Computed properties of Au3Sb (P-6m2)

This crystal was built from Ag3Sb (Pmm2) by replacing Ag by Au, then relaxing it anew from a structure of space group P-6m2.

How was it computed?
We optimised the atoms and lattice with plane-wave PBEsol in our DFT code, keeping the symmetry. For comparison we relaxed it with the machine-learned potential PET-OMat-S.

Computing times, on virtual CPUs of a shared Intel Xeon (Granite Rapids) server
Method | k-points | One run
PBEsol (our DFT code) | 14×14×4 | 49 s on 1 CPU
r2SCAN (VASP) | 14×14×4 | not given
PET-OMat-S | n/a | under 1 s on 1 CPU
One run is the wall time to compute the 4-atom cell from scratch, at fixed geometry with those k-points, plus any analysis of its bands, orbitals and charges, which differs between methods.

A machine-learned potential finds that this structure, once disturbed, distorts and gains at least 125 meV per atom. The Fermi velocity is from interpolated bands, which at times puts it 10 to 20% too low. The density of states is a broadened average over interpolated bands, and can be 20% or more from the value at the Fermi level itself.

Where are the atoms?
Hexagonal, P-6m2 (No. 187), with a = 3.097 Å, c = 9.242 Å
Au 1f (2/3, 1/3, 1/2), 2g (0, 0, 0.263)
Sb 1e (2/3, 1/3, 0)

What does the calculation predict?
Property | Method and value
Formation energy (eV/atom) | PBEsol gives 0.146, PET-OMat-S gives 0.122
Volume per atom (Å³) | PBEsol gives 19.19, PET-OMat-S gives 20.28
Density of states at E_F (states/eV per atom) | PBEsol gives 0.36
Mean Fermi velocity (10⁵ m/s) | PBEsol gives 9.7

It has no band gap in PBEsol.

What is known of its stability?
At 0 K, PET-OMat-S finds almost no stiffness against one strain. In PBEsol another structure, of space group Pmmn, lies 104 meV/atom lower.